Relaxed structures: AlNO4

In AlNO4, every Al atom was replaced by B, Sc or Ga. Each began in the structure of AlNO4, and the atoms and the lattice relaxed within its symmetry.

ScNO4 (I-4), unstable to distortion according to a learned potential, relaxed in PBEsol (VASP) (doubtful):
{"group": "I-4", "cell": {"a": 5.176, "c": 4.47}, "sites": [["N", "2c", 0, 0.5, 0.25], ["O", "8g", 0.1368, 0.675, 0.4178], ["Sc", "2a", 0, 0, 0]]}

GaNO4 (I-4), held on the lattice of AlNO4, relaxed in PBEsol (VASP):
{"group": "I-4", "cell": {"a": 4.531, "c": 6.377}, "sites": [["Ga", "2a", 0, 0, 0], ["N", "2c", 0, 0.5, 0.25], ["O", "8g", 0.1794, 0.6806, 0.3679]]}
